Relaxed structures from a DFT study of O on Ge's site in Ge (Fd-3m); neutral, O relaxed off the site

They can include metastable forms, forms that only their symmetry keeps from distorting, and reference structures, such as a clean host or a free molecule. Many lattices were held, and may come from another functional.

A supercell with the defect (63 Ge and 1 O atoms), relaxed in r2SCAN:
64
Lattice="0 0 11.3609 0 -11.3609 0 11.3609 0 0" pbc="T T T"
Ge 6.388 -10.651 0.717
Ge 3.406 -7.952 0.699
Ge 0.708 -4.971 0.717
Ge 6.391 -4.969 0.714
Ge 9.373 -1.986 0.699
Ge 9.357 -7.94 0.774
Ge 3.421 -2.003 0.773
Ge 4.936 -9.253 2.133
Ge 2.106 -6.422 2.133
Ge 7.851 -6.433 2.124
Ge 4.929 -3.508 2.124
Ge 10.673 -3.517 2.132
Ge 7.843 -0.687 2.132
Ge 10.872 -9.453 2.164
Ge 1.908 -0.489 2.164
Ge 6.372 -7.812 3.525
Ge 3.548 -4.987 3.525
Ge 9.232 -4.954 3.524
Ge 6.407 -2.128 3.524
Ge 3.524 -10.651 3.578
Ge 9.255 -10.65 3.578
Ge 0.71 -7.836 3.578
Ge 0.709 -2.105 3.578
Ge 2.157 -9.204 5.018
Ge 7.798 -9.216 4.956
Ge 4.973 -6.387 4.969
Ge 10.636 -6.378 4.956
Ge 2.145 -3.562 4.957
Ge 7.807 -3.554 4.968
Ge 4.983 -0.724 4.956
Ge 10.623 -0.737 5.017
Ge 0.709 -10.651 6.387
Ge 6.39 -10.65 6.381
Ge 3.571 -7.789 6.428
Ge 9.198 -7.777 6.361
Ge 0.709 -4.97 6.381
Ge 6.39 -4.97 6.391
Ge 3.583 -2.161 6.362
Ge 9.208 -2.151 6.426
Ge 4.995 -9.223 7.827
Ge 10.619 -9.2 7.754
Ge 2.137 -6.366 7.826
Ge 7.8 -6.38 7.834
Ge 4.981 -3.56 7.834
Ge 10.641 -3.575 7.825
Ge 2.16 -0.74 7.754
Ge 7.784 -0.718 7.825
Ge 3.571 -10.699 9.183
Ge 9.207 -10.602 9.182
Ge 0.66 -7.789 9.184
Ge 0.757 -2.152 9.183
Ge 6.398 -7.808 9.268
Ge 3.551 -4.961 9.267
Ge 9.228 -4.977 9.267
Ge 6.381 -2.13 9.268
Ge 1.949 -9.411 10.496
Ge 10.829 -0.529 10.494
Ge 7.834 -9.227 10.684
Ge 4.909 -6.45 10.683
Ge 10.643 -6.416 10.684
Ge 2.133 -3.526 10.683
Ge 7.871 -3.487 10.683
Ge 4.943 -0.715 10.684
O 0.71 -10.652 11.113

A supercell with the defect (215 Ge and 1 O atoms), relaxed in r2SCAN:
216
Lattice="0 0 17.0413 0 -17.0413 0 17.0413 0 0" pbc="T T T"
Ge 6.368 -16.33 0.711
Ge 12.095 -16.334 0.711
Ge 3.392 -13.651 0.695
Ge 9.232 -13.496 0.712
Ge 0.713 -10.675 0.711
Ge 6.342 -10.701 0.702
Ge 12.121 -10.701 0.72
Ge 3.547 -7.811 0.712
Ge 9.231 -7.811 0.711
Ge 14.916 -7.811 0.712
Ge 0.709 -4.948 0.711
Ge 6.342 -4.922 0.72
Ge 12.121 -4.922 0.702
Ge 9.231 -2.127 0.712
Ge 15.071 -1.972 0.695
Ge 15.089 -13.669 0.769
Ge 3.374 -1.954 0.769
Ge 4.927 -14.932 2.139
Ge 10.661 -14.914 2.125
Ge 13.582 -12.162 2.12
Ge 2.108 -12.113 2.139
Ge 7.798 -12.078 2.127
Ge 10.67 -9.25 2.121
Ge 4.962 -9.242 2.127
Ge 16.335 -9.241 2.125
Ge 2.126 -6.379 2.125
Ge 7.79 -6.37 2.121
Ge 13.498 -6.378 2.127
Ge 4.878 -3.458 2.12
Ge 10.662 -3.542 2.127
Ge 16.352 -3.507 2.139
Ge 7.799 -0.705 2.125
Ge 13.533 -0.688 2.139
Ge 16.618 -15.198 2.181
Ge 1.842 -0.422 2.181
Ge 9.231 -16.332 3.539
Ge 6.367 -13.497 3.535
Ge 12.091 -13.503 3.544
Ge 3.545 -10.676 3.535
Ge 9.229 -10.654 3.538
Ge 14.923 -10.671 3.544
Ge 0.711 -7.811 3.539
Ge 6.389 -7.814 3.538
Ge 12.074 -7.809 3.538
Ge 3.54 -4.951 3.544
Ge 9.234 -4.969 3.538
Ge 14.917 -4.947 3.535
Ge 6.372 -2.12 3.544
Ge 12.096 -2.125 3.535
Ge 3.515 -16.322 3.587
Ge 14.948 -16.341 3.587
Ge 0.72 -13.528 3.587
Ge 0.701 -2.094 3.587
Ge 2.158 -14.882 5.037
Ge 7.8 -14.911 4.953
Ge 13.505 -14.906 4.98
Ge 4.97 -12.07 4.974
Ge 10.655 -12.072 4.955
Ge 16.326 -12.085 4.98
Ge 2.129 -9.24 4.953
Ge 7.813 -9.227 4.964
Ge 13.492 -9.235 4.955
Ge 4.968 -6.385 4.955
Ge 10.647 -6.393 4.964
Ge 16.331 -6.38 4.953
Ge 2.134 -3.535 4.98
Ge 7.805 -3.548 4.955
Ge 13.49 -3.55 4.974
Ge 4.955 -0.714 4.98
Ge 10.66 -0.709 4.953
Ge 16.302 -0.738 5.037
Ge 0.711 -16.332 6.405
Ge 6.387 -16.325 6.384
Ge 12.076 -16.339 6.384
Ge 3.574 -13.469 6.434
Ge 9.227 -13.493 6.371
Ge 14.91 -13.49 6.407
Ge 0.718 -10.656 6.384
Ge 6.395 -10.648 6.384
Ge 12.069 -10.649 6.378
Ge 3.549 -7.816 6.371
Ge 9.231 -7.811 6.389
Ge 14.914 -7.807 6.371
Ge 0.704 -4.967 6.384
Ge 6.394 -4.973 6.378
Ge 12.068 -4.975 6.384
Ge 14.889 -2.153 6.434
Ge 3.553 -2.133 6.407
Ge 9.236 -2.129 6.371
Ge 4.988 -14.906 7.829
Ge 10.646 -14.91 7.794
Ge 16.331 -14.911 7.822
Ge 2.134 -12.052 7.829
Ge 7.816 -12.069 7.804
Ge 13.481 -12.061 7.812
Ge 4.971 -9.224 7.804
Ge 10.651 -9.231 7.81
Ge 16.33 -9.226 7.794
Ge 2.13 -6.394 7.794
Ge 7.809 -6.389 7.81
Ge 13.489 -6.396 7.804
Ge 4.979 -3.559 7.812
Ge 10.644 -3.551 7.804
Ge 16.326 -3.568 7.829
Ge 2.129 -0.709 7.822
Ge 7.814 -0.709 7.794
Ge 13.472 -0.714 7.829
Ge 3.559 -16.332 9.23
Ge 9.231 -16.332 9.221
Ge 14.903 -16.332 9.23
Ge 0.71 -13.483 9.23
Ge 6.409 -13.487 9.241
Ge 12.054 -13.487 9.218
Ge 9.232 -10.652 9.23
Ge 3.555 -10.633 9.241
Ge 14.907 -10.634 9.218
Ge 0.711 -7.811 9.221
Ge 6.39 -7.811 9.23
Ge 12.072 -7.812 9.23
Ge 3.556 -4.989 9.218
Ge 9.231 -4.97 9.23
Ge 14.907 -4.989 9.241
Ge 0.711 -2.139 9.23
Ge 6.409 -2.136 9.218
Ge 12.053 -2.135 9.241
Ge 2.134 -14.906 10.642
Ge 13.47 -14.906 10.633
Ge 16.326 -12.05 10.633
Ge 2.134 -3.57 10.633
Ge 4.99 -0.714 10.633
Ge 16.327 -0.713 10.642
Ge 7.826 -14.91 10.659
Ge 4.979 -12.061 10.65
Ge 10.645 -12.07 10.659
Ge 2.13 -9.214 10.659
Ge 7.81 -9.23 10.652
Ge 13.49 -9.225 10.659
Ge 4.97 -6.395 10.659
Ge 10.65 -6.39 10.652
Ge 16.33 -6.405 10.659
Ge 13.481 -3.559 10.65
Ge 7.815 -3.55 10.659
Ge 10.635 -0.71 10.659
Ge 0.711 -16.332 12.048
Ge 14.885 -13.465 12.023
Ge 3.577 -2.157 12.023
Ge 6.4 -16.339 12.064
Ge 12.063 -16.325 12.064
Ge 3.555 -13.488 12.057
Ge 9.238 -13.493 12.091
Ge 0.704 -10.643 12.064
Ge 6.395 -10.648 12.08
Ge 12.069 -10.649 12.076
Ge 3.55 -7.805 12.091
Ge 9.231 -7.811 12.072
Ge 14.913 -7.818 12.091
Ge 0.717 -4.98 12.064
Ge 6.394 -4.974 12.076
Ge 12.068 -4.974 12.08
Ge 9.225 -2.129 12.091
Ge 14.908 -2.135 12.057
Ge 16.302 -14.882 13.417
Ge 2.158 -0.738 13.417
Ge 4.977 -14.905 13.472
Ge 10.662 -14.912 13.513
Ge 2.134 -12.063 13.472
Ge 7.805 -12.071 13.508
Ge 13.49 -12.07 13.494
Ge 4.969 -9.235 13.508
Ge 10.648 -9.228 13.498
Ge 16.332 -9.241 13.513
Ge 2.128 -6.378 13.513
Ge 7.812 -6.392 13.498
Ge 13.492 -6.384 13.508
Ge 4.97 -3.55 13.494
Ge 16.326 -3.557 13.472
Ge 10.655 -3.548 13.508
Ge 7.799 -0.708 13.513
Ge 13.483 -0.714 13.472
Ge 3.568 -16.376 14.843
Ge 14.895 -16.288 14.843
Ge 0.666 -13.475 14.843
Ge 0.755 -2.148 14.843
Ge 9.231 -16.332 14.924
Ge 6.376 -13.501 14.919
Ge 12.094 -13.494 14.932
Ge 3.542 -10.666 14.919
Ge 9.234 -10.653 14.922
Ge 14.914 -10.674 14.932
Ge 0.711 -7.811 14.924
Ge 6.39 -7.809 14.922
Ge 12.073 -7.814 14.922
Ge 9.229 -4.97 14.922
Ge 14.921 -4.956 14.919
Ge 3.549 -4.949 14.932
Ge 6.369 -2.129 14.932
Ge 12.086 -2.122 14.919
Ge 1.949 -15.091 16.159
Ge 16.511 -0.529 16.159
Ge 7.801 -14.914 16.341
Ge 4.876 -12.164 16.347
Ge 10.659 -12.076 16.34
Ge 7.789 -9.25 16.34
Ge 2.126 -9.239 16.341
Ge 13.496 -9.239 16.34
Ge 4.964 -6.381 16.34
Ge 10.671 -6.369 16.34
Ge 16.334 -6.381 16.341
Ge 7.801 -3.544 16.34
Ge 13.584 -3.456 16.347
Ge 10.659 -0.706 16.341
Ge 13.533 -14.912 16.351
Ge 16.332 -12.113 16.351
Ge 2.128 -3.507 16.351
Ge 4.927 -0.708 16.351
O 0.711 -16.332 16.768

A supercell with the defect (63 Ge and 1 O atoms), relaxed in HSE06 with r2SCAN's correction to the forces for the k-mesh:
64
Lattice="0 0 11.3504 0 -11.3504 0 11.3504 0 0" pbc="T T T"
O 0.291 -10.227 0.367
Ge 6.381 -10.646 0.689
Ge 3.481 -7.88 0.722
Ge 9.208 -7.791 0.66
Ge 0.713 -4.965 0.689
Ge 6.42 -5.002 0.688
Ge 3.58 -2.162 0.722
Ge 9.297 -2.063 0.722
Ge 10.71 -9.293 1.878
Ge 2.104 -0.684 2.004
Ge 4.95 -9.257 2.13
Ge 2.137 -6.373 2.116
Ge 5.009 -3.59 2.126
Ge 10.676 -3.532 2.129
Ge 7.791 -0.719 2.116
Ge 7.82 -6.401 2.153
Ge 9.31 -10.682 3.438
Ge 0.75 -7.893 3.437
Ge 3.551 -10.73 3.508
Ge 6.382 -7.833 3.53
Ge 3.569 -4.979 3.544
Ge 9.252 -4.964 3.531
Ge 6.397 -2.15 3.544
Ge 0.799 -2.132 3.506
Ge 2.155 -9.267 4.917
Ge 7.846 -9.237 4.909
Ge 10.657 -6.427 4.909
Ge 10.685 -0.738 4.916
Ge 4.97 -6.405 4.965
Ge 2.157 -3.567 4.979
Ge 7.824 -3.552 4.965
Ge 4.987 -0.736 4.98
Ge 9.225 -7.806 6.346
Ge 0.718 -10.651 6.351
Ge 6.422 -10.656 6.382
Ge 3.534 -7.829 6.36
Ge 0.726 -5.002 6.382
Ge 6.39 -4.971 6.37
Ge 3.565 -2.145 6.399
Ge 9.247 -2.115 6.361
Ge 4.922 -9.235 7.811
Ge 10.638 -9.22 7.762
Ge 2.144 -6.417 7.821
Ge 7.8 -6.382 7.784
Ge 4.98 -3.561 7.817
Ge 10.653 -3.504 7.812
Ge 2.127 -0.709 7.793
Ge 7.836 -0.726 7.821
Ge 9.233 -10.596 9.225
Ge 0.665 -7.817 9.224
Ge 6.352 -7.801 9.189
Ge 3.544 -4.972 9.228
Ge 9.22 -4.936 9.188
Ge 6.391 -2.126 9.228
Ge 3.458 -10.644 9.288
Ge 0.711 -2.039 9.289
Ge 7.767 -9.199 10.613
Ge 4.93 -6.421 10.638
Ge 10.616 -6.352 10.612
Ge 2.135 -3.53 10.643
Ge 7.84 -3.513 10.637
Ge 4.948 -0.718 10.642
Ge 1.886 -9.295 10.759
Ge 10.711 -0.466 10.759

A supercell with the defect (63 Ge and 1 O atoms), relaxed in HSE06 with r2SCAN's correction to the forces for the k-mesh:
64
Lattice="0 0 11.3504 0 -11.3504 0 11.3504 0 0" pbc="T T T"
Ge 6.385 -10.642 0.712
Ge 3.405 -7.947 0.682
Ge 0.71 -4.967 0.712
Ge 6.385 -4.967 0.703
Ge 9.365 -1.987 0.682
Ge 9.364 -7.945 0.768
Ge 3.407 -1.988 0.768
Ge 4.932 -9.238 2.12
Ge 2.111 -6.417 2.12
Ge 7.85 -6.431 2.114
Ge 4.918 -3.499 2.114
Ge 10.656 -3.513 2.12
Ge 7.835 -0.692 2.12
Ge 10.878 -9.46 2.185
Ge 1.889 -0.47 2.185
Ge 6.368 -7.804 3.513
Ge 3.548 -4.984 3.513
Ge 9.223 -4.95 3.513
Ge 6.402 -2.129 3.513
Ge 9.243 -10.658 3.575
Ge 3.527 -10.626 3.575
Ge 0.726 -7.825 3.575
Ge 0.694 -2.109 3.575
Ge 7.788 -9.207 4.943
Ge 10.625 -6.369 4.943
Ge 2.142 -3.561 4.943
Ge 4.98 -0.723 4.943
Ge 2.158 -9.191 5.02
Ge 4.97 -6.379 4.959
Ge 7.797 -3.551 4.959
Ge 10.61 -0.739 5.02
Ge 9.19 -7.772 6.345
Ge 3.58 -2.162 6.345
Ge 0.71 -10.642 6.378
Ge 6.385 -10.642 6.371
Ge 3.574 -7.778 6.42
Ge 0.71 -4.967 6.371
Ge 6.385 -4.967 6.382
Ge 9.197 -2.155 6.42
Ge 10.608 -9.189 7.738
Ge 2.159 -0.741 7.738
Ge 4.991 -9.212 7.817
Ge 2.136 -6.358 7.817
Ge 7.794 -6.375 7.82
Ge 4.974 -3.555 7.82
Ge 10.631 -3.572 7.817
Ge 7.776 -0.718 7.817
Ge 3.567 -10.69 9.168
Ge 9.204 -10.593 9.168
Ge 0.662 -7.785 9.168
Ge 0.759 -2.148 9.168
Ge 6.399 -7.804 9.254
Ge 3.548 -4.954 9.254
Ge 9.223 -4.98 9.254
Ge 6.372 -2.129 9.254
Ge 1.945 -9.404 10.482
Ge 10.823 -0.526 10.482
Ge 7.831 -9.221 10.671
Ge 4.907 -6.442 10.663
Ge 10.64 -6.413 10.671
Ge 2.128 -3.517 10.671
Ge 7.861 -3.488 10.663
Ge 4.936 -0.709 10.671
O 0.71 -10.642 11.119

A supercell with the defect (63 Ge and 1 O atoms), relaxed in PBEsol with r2SCAN's correction to the forces for the k-mesh:
64
Lattice="0 0 11.4023 0 -11.4023 0 11.4023 0 0" pbc="T T T"
Ge 6.409 -10.673 0.717
Ge 3.399 -7.965 0.728
Ge 0.694 -4.986 0.716
Ge 6.4 -4.975 0.722
Ge 9.39 -1.975 0.726
Ge 3.415 -1.991 0.8
Ge 9.391 -7.968 0.854
Ge 11.041 -9.615 2.012
Ge 1.815 -0.392 1.972
Ge 7.877 -6.453 2.132
Ge 4.947 -3.522 2.117
Ge 4.943 -9.296 2.159
Ge 2.083 -6.45 2.187
Ge 10.72 -3.519 2.157
Ge 7.877 -0.658 2.187
Ge 3.481 -10.738 3.528
Ge 9.329 -10.593 3.546
Ge 0.615 -7.902 3.546
Ge 6.383 -7.834 3.536
Ge 3.55 -4.987 3.534
Ge 9.258 -4.959 3.535
Ge 0.76 -2.059 3.527
Ge 6.412 -2.125 3.533
Ge 7.836 -9.258 4.972
Ge 2.159 -9.239 5.001
Ge 4.983 -6.408 4.99
Ge 10.684 -6.409 4.972
Ge 2.135 -3.556 4.969
Ge 7.833 -3.559 4.988
Ge 4.982 -0.709 4.969
Ge 10.665 -0.735 5
Ge 0.7 -10.678 6.391
Ge 6.421 -10.696 6.387
Ge 3.567 -7.816 6.439
Ge 9.218 -7.791 6.386
Ge 0.72 -4.995 6.387
Ge 6.406 -4.981 6.411
Ge 3.587 -2.162 6.38
Ge 9.24 -2.143 6.436
Ge 5.037 -9.258 7.838
Ge 10.66 -9.236 7.791
Ge 10.681 -3.613 7.836
Ge 2.169 -0.745 7.798
Ge 2.137 -6.402 7.87
Ge 7.821 -6.396 7.882
Ge 4.996 -3.57 7.871
Ge 7.828 -0.712 7.869
Ge 3.608 -10.714 9.196
Ge 0.734 -2.184 9.195
Ge 9.253 -10.636 9.25
Ge 0.658 -7.829 9.25
Ge 6.402 -7.823 9.31
Ge 3.553 -4.975 9.303
Ge 9.248 -4.977 9.31
Ge 6.4 -2.127 9.303
Ge 1.994 -9.466 10.558
Ge 10.89 -0.569 10.557
Ge 2.149 -3.538 10.737
Ge 4.962 -0.725 10.738
Ge 7.872 -9.23 10.752
Ge 4.912 -6.476 10.752
Ge 10.654 -6.449 10.751
Ge 7.901 -3.486 10.75
O 1.008 -10.986 11.071

A supercell with the defect (63 Ge and 1 O atoms), relaxed in PBEsol with r2SCAN's correction to the forces for the k-mesh:
64
Lattice="0 0 11.4023 0 -11.4023 0 11.4023 0 0" pbc="T T T"
Ge 6.415 -10.691 0.723
Ge 3.415 -7.989 0.719
Ge 0.714 -4.989 0.723
Ge 6.415 -4.989 0.735
Ge 9.415 -1.989 0.719
Ge 9.428 -8.003 0.835
Ge 3.401 -1.976 0.835
Ge 11.047 -9.622 2.036
Ge 1.778 -0.353 2.036
Ge 7.889 -6.463 2.123
Ge 4.937 -3.512 2.123
Ge 4.943 -9.306 2.17
Ge 2.094 -6.457 2.17
Ge 10.732 -3.518 2.17
Ge 7.882 -0.669 2.17
Ge 6.399 -7.843 3.532
Ge 3.561 -5.005 3.532
Ge 9.268 -4.974 3.532
Ge 6.431 -2.136 3.532
Ge 3.492 -10.748 3.553
Ge 9.338 -10.634 3.553
Ge 0.656 -7.912 3.553
Ge 0.771 -2.066 3.553
Ge 7.84 -9.259 4.967
Ge 2.165 -9.236 5.022
Ge 4.991 -6.409 4.988
Ge 10.684 -6.415 4.967
Ge 2.141 -3.56 4.967
Ge 7.835 -3.566 4.988
Ge 4.986 -0.716 4.967
Ge 10.661 -0.74 5.022
Ge 0.714 -10.691 6.402
Ge 6.415 -10.691 6.38
Ge 3.585 -7.819 6.446
Ge 9.227 -7.801 6.382
Ge 0.714 -4.989 6.38
Ge 6.415 -4.989 6.413
Ge 3.603 -2.177 6.382
Ge 9.244 -2.16 6.446
Ge 5.029 -9.255 7.849
Ge 10.655 -9.23 7.792
Ge 2.145 -6.371 7.849
Ge 10.681 -3.604 7.849
Ge 2.171 -0.746 7.792
Ge 7.797 -0.72 7.849
Ge 7.826 -6.4 7.877
Ge 5 -3.575 7.877
Ge 3.613 -10.741 9.209
Ge 9.217 -10.64 9.209
Ge 0.663 -7.792 9.209
Ge 0.764 -2.187 9.209
Ge 6.421 -7.836 9.312
Ge 3.568 -4.983 9.312
Ge 9.261 -4.996 9.312
Ge 6.408 -2.143 9.312
Ge 1.972 -9.429 10.501
Ge 10.854 -0.546 10.501
Ge 7.87 -9.241 10.752
Ge 4.919 -6.482 10.753
Ge 10.666 -6.445 10.752
Ge 2.16 -3.531 10.752
Ge 7.907 -3.494 10.753
Ge 4.956 -0.735 10.752
O 0.714 -10.691 11.007
